Relaxed structures: Ta2Se8I

In Ta2Se8I, every Ta atom was replaced by V, Nb or Sb. Each began in the structure of Ta2Se8I, and the atoms and the lattice relaxed within its symmetry.

Ta2Se8I (I422), relaxed in PBE (VASP):
{"group": "I422", "cell": {"a": 9.788, "c": 12.984}, "sites": [["I", "4e", 0, 0, 0.1542], ["Se", "16k", 0.045, 0.2899, 0.3698], ["Se", "16k", 0.118, 0.3152, 0.8801], ["Ta", "4c", 0, 0.5, 0], ["Ta", "4d", 0, 0.5, 0.25]]}

Nb2Se8I (I422), relaxed in PBE (VASP):
{"group": "I422", "cell": {"a": 9.796, "c": 12.988}, "sites": [["I", "4e", 0, 0, 0.1549], ["Nb", "4c", 0, 0.5, 0], ["Nb", "4d", 0, 0.5, 0.25], ["Se", "16k", 0.0438, 0.2894, 0.3697], ["Se", "16k", 0.1185, 0.3159, 0.8801]]}

V2Se8I (I422), held on the lattice of Ta2Se8I, relaxed in PBE (VASP):
{"group": "I422", "cell": {"a": 9.799, "c": 12.986}, "sites": [["I", "4e", 0, 0, 0.1604], ["Se", "16k", 0.0467, 0.3019, 0.3698], ["Se", "16k", 0.1101, 0.3228, 0.8799], ["V", "4c", 0, 0.5, 0], ["V", "4d", 0, 0.5, 0.25]]}
